Relaxed structures: Ni2In3

Superlattices of Ni2In3 and Ni2Sn3 were built with (11-20) interfaces. Each has n planes of In and then n of Sn, and n was varied. Each stands free: its atoms and lattice relaxed, so the two kinds of layer share one in-plane lattice. The two pure crystals are given unstrained, in the same structure.

Ni2In3 (P-3m1), relaxed in SG4 (VASP):
{"group": "P-3m1", "cell": {"a": 4.352, "c": 5.288}, "sites": [["In", "1a", 0, 0, 0], ["In", "2d", "1/3", "2/3", 0.6457], ["Ni", "2d", "1/3", "2/3", 0.1404]]}

Ni2In3 (P-3m1), relaxed in HSE06 (our DFT code):
{"group": "P-3m1", "cell": {"a": 4.37, "c": 5.321}, "sites": [["In", "1a", 0, 0, 0], ["In", "2d", "1/3", "2/3", 0.6476], ["Ni", "2d", "1/3", "2/3", 0.1424]]}

Ni2In3 (P-3m1), relaxed in HISS (our DFT code):
{"group": "P-3m1", "cell": {"a": 4.342, "c": 5.296}, "sites": [["In", "1a", 0, 0, 0], ["In", "2d", "1/3", "2/3", 0.6482], ["Ni", "2d", "1/3", "2/3", 0.1429]]}

Ni4In3Sn3 (P2/m), 1 + 1 superlattice, relaxed in PBEsol (our DFT code):
{"group": "P2/m", "cell": {"a": 5.249, "b": 4.401, "c": 7.65, "beta": 90.09}, "sites": [["In", "1f", 0, 0.5, 0.5], ["In", "2n", 0.3513, 0.5, 0.1646], ["Ni", "2m", 0.1503, 0, 0.3354], ["Ni", "2n", 0.1477, 0.5, 0.8318], ["Sn", "1a", 0, 0, 0], ["Sn", "2m", 0.3488, 0, 0.6688]]}

Ni4In3Sn3 (P2/m), 1 + 1 superlattice, relaxed in SG4 (VASP):
{"group": "P2/m", "cell": {"a": 5.248, "b": 4.395, "c": 7.645, "beta": 90.12}, "sites": [["In", "1f", 0, 0.5, 0.5], ["In", "2n", 0.3522, 0.5, 0.1645], ["Ni", "2m", 0.1494, 0, 0.3349], ["Ni", "2n", 0.1463, 0.5, 0.832], ["Sn", "1a", 0, 0, 0], ["Sn", "2m", 0.3492, 0, 0.6686]]}

Ni4In3Sn3 (P2/m), 1 + 1 superlattice, relaxed in HSE06 (our DFT code):
{"group": "P2/m", "cell": {"a": 5.255, "b": 4.411, "c": 7.666, "beta": 90.1}, "sites": [["In", "1f", 0, 0.5, 0.5], ["In", "2n", 0.3498, 0.5, 0.8352], ["Ni", "2m", 0.1553, 0, 0.6639], ["Ni", "2n", 0.1512, 0.5, 0.1675], ["Sn", "1a", 0, 0, 0], ["Sn", "2m", 0.346, 0, 0.3307]]}

Ni4In3Sn3 (P2/m), 1 + 1 superlattice, relaxed in HISS (our DFT code):
{"group": "P2/m", "cell": {"a": 5.223, "b": 4.382, "c": 7.611, "beta": 90.1}, "sites": [["In", "1f", 0, 0.5, 0.5], ["In", "2n", 0.3495, 0.5, 0.835], ["Ni", "2m", 0.1557, 0, 0.6637], ["Ni", "2n", 0.1515, 0.5, 0.1674], ["Sn", "1a", 0, 0, 0], ["Sn", "2m", 0.3459, 0, 0.3304]]}

Ni4In3Sn3 (P2/c), 2 + 2 superlattice, relaxed in PBEsol (our DFT code):
{"group": "P2/c", "cell": {"a": 5.248, "b": 8.835, "c": 7.639, "beta": 90.26}, "sites": [["In", "2e", 0, 0.1227, 0.75], ["In", "4g", 0.3501, 0.1192, 0.4145], ["Ni", "4g", 0.1465, 0.1315, 0.0808], ["Ni", "4g", 0.152, 0.3837, 0.5852], ["Sn", "2e", 0, 0.3718, 0.25], ["Sn", "4g", 0.3503, 0.3696, 0.9187]]}

Ni4In3Sn3 (P2/c), 2 + 2 superlattice, relaxed in SG4 (VASP):
{"group": "P2/c", "cell": {"a": 5.248, "b": 8.828, "c": 7.637, "beta": 90.21}, "sites": [["In", "2e", 0, 0.1226, 0.75], ["In", "4g", 0.3505, 0.1194, 0.4146], ["Ni", "4g", 0.1459, 0.1315, 0.0811], ["Ni", "4g", 0.1506, 0.3834, 0.5854], ["Sn", "2e", 0, 0.3718, 0.25], ["Sn", "4g", 0.351, 0.3698, 0.9188]]}

Ni4In3Sn3 (P2/c), 2 + 2 superlattice, relaxed in HSE06 (our DFT code):
{"group": "P2/c", "cell": {"a": 5.247, "b": 8.862, "c": 7.669, "beta": 90.02}, "sites": [["In", "2e", 0, 0.378, 0.75], ["In", "4g", 0.3485, 0.3801, 0.085], ["Ni", "4g", 0.1499, 0.3666, 0.4197], ["Ni", "4g", 0.1544, 0.114, 0.9142], ["Sn", "2e", 0, 0.1288, 0.25], ["Sn", "4g", 0.349, 0.1298, 0.5819]]}

Ni4In3Sn3 (P2/c), 2 + 2 superlattice, relaxed in HISS (our DFT code):
{"group": "P2/c", "cell": {"a": 5.215, "b": 8.804, "c": 7.613, "beta": 90.04}, "sites": [["In", "2e", 0, 0.3781, 0.75], ["In", "4g", 0.3478, 0.3801, 0.0846], ["Ni", "4g", 0.1508, 0.3663, 0.4193], ["Ni", "4g", 0.1548, 0.1139, 0.9136], ["Sn", "2e", 0, 0.1289, 0.25], ["Sn", "4g", 0.3488, 0.1299, 0.5817]]}

Ni2Sn3 (P-3m1), unstable to distortion according to a learned potential, relaxed in r2SCAN (our DFT code):
{"group": "P-3m1", "cell": {"a": 4.248, "c": 6.066}, "sites": [["Ni", "2d", "1/3", "2/3", 0.1987], ["Sn", "1a", 0, 0, 0], ["Sn", "2d", "1/3", "2/3", 0.6553]]}

Ni2Sn3 (P-3m1), unstable to distortion according to a learned potential, relaxed in PBEsol (our DFT code):
{"group": "P-3m1", "cell": {"a": 4.24, "c": 5.977}, "sites": [["Ni", "2d", "1/3", "2/3", 0.1893], ["Sn", "1a", 0, 0, 0], ["Sn", "2d", "1/3", "2/3", 0.6562]]}

Ni2Sn3 (P-3m1), unstable to distortion according to a learned potential, relaxed in SG4 (VASP) (doubtful: it relaxed to a cell whose proportions differ from the given one's by over 8%):
{"group": "P-3m1", "cell": {"a": 4.321, "c": 5.674}, "sites": [["Ni", "2d", "1/3", "2/3", 0.1754], ["Sn", "1a", 0, 0, 0], ["Sn", "2d", "1/3", "2/3", 0.6575]]}

Ni2Sn3 (P-3m1), unstable to distortion according to a learned potential, relaxed in HSE06 (our DFT code):
{"group": "P-3m1", "cell": {"a": 4.308, "c": 5.807}, "sites": [["Ni", "2d", "1/3", "2/3", 0.189], ["Sn", "1a", 0, 0, 0], ["Sn", "2d", "1/3", "2/3", 0.6588]]}

Ni2Sn3 (P-3m1), unstable to distortion according to a learned potential, relaxed in HISS (our DFT code) (doubtful: it relaxed to a cell whose proportions differ from the given one's by over 8%):
{"group": "P-3m1", "cell": {"a": 4.317, "c": 5.647}, "sites": [["Ni", "2d", "1/3", "2/3", 0.1832], ["Sn", "1a", 0, 0, 0], ["Sn", "2d", "1/3", "2/3", 0.6596]]}
